Relaxed structures: HfTa2Ge2Si4

Films of HfTa2Ge2Si4 with (001) faces were cut to different thicknesses. Each has the bulk's composition, and bare surfaces. Indices refer to the conventional cell of the ordered crystal (C222). The in-plane lattice was held at the bulk's, and all atoms relaxed.

The (001) surface of HfTa2Ge2Si4 (C222), 6.7 Å film, relaxed in PBEsol (GPAW):
9
Lattice="4.8605 0 0 -2.4196 4.2154 0 0 0 17.5585" pbc="T T F"
Si -0.022 1.504 6.415
Si 2.463 2.712 6.415
Ta 2.43 0 6.622
Ge 3.704 0.67 8.779
Hf 1.22 2.108 8.779
Ge -1.263 3.546 8.779
Ta -1.21 2.108 10.936
Si 1.315 0.729 11.143
Si 1.126 3.486 11.143

The (001) surface of HfTa2Ge2Si4 (C222), 13.4 Å film, relaxed in PBEsol (GPAW):
18
Lattice="4.8605 0 0 -2.4196 4.2154 0 0 0 24.2731" pbc="T T F"
Si -0.129 1.373 6.425
Si 2.569 2.842 6.425
Ta 2.43 0 6.645
Hf 1.22 2.108 8.693
Ge 3.698 0.669 8.808
Ge -1.257 3.546 8.808
Si 1.18 0.705 11.039
Si 1.261 3.51 11.039
Ta -1.21 2.108 11.062
Ta 2.43 0 13.211
Si 0.024 1.375 13.234
Si 2.417 2.841 13.234
Ge 3.701 0.675 15.465
Ge -1.261 3.541 15.465
Hf 1.22 2.108 15.58
Ta -1.21 2.108 17.628
Si 1.255 0.572 17.849
Si 1.186 3.643 17.849

The (001) surface of HfTa2Ge2Si4 (C222), 20.1 Å film, relaxed in PBEsol (GPAW):
27
Lattice="4.8605 0 0 -2.4196 4.2154 0 0 0 30.9877" pbc="T T F"
Si -0.117 1.394 6.421
Si 2.557 2.821 6.421
Ta 2.43 0 6.636
Hf 1.22 2.108 8.706
Ge 3.702 0.668 8.797
Ge -1.261 3.547 8.797
Si 1.188 0.706 11.043
Si 1.253 3.51 11.043
Ta -1.21 2.108 11.053
Ta 2.43 0 13.227
Si 0.019 1.36 13.216
Si 2.422 2.856 13.216
Ge 3.694 0.676 15.494
Hf 1.22 2.108 15.494
Ge -1.253 3.54 15.494
Si 1.17 0.693 17.772
Ta -1.21 2.108 17.761
Si 1.271 3.522 17.772
Ta 2.43 0 19.935
Si 0.021 1.381 19.944
Si 2.42 2.834 19.944
Ge 3.704 0.672 22.19
Ge -1.263 3.543 22.19
Hf 1.22 2.108 22.282
Ta -1.21 2.108 24.352
Si 1.267 0.593 24.566
Si 1.174 3.623 24.566
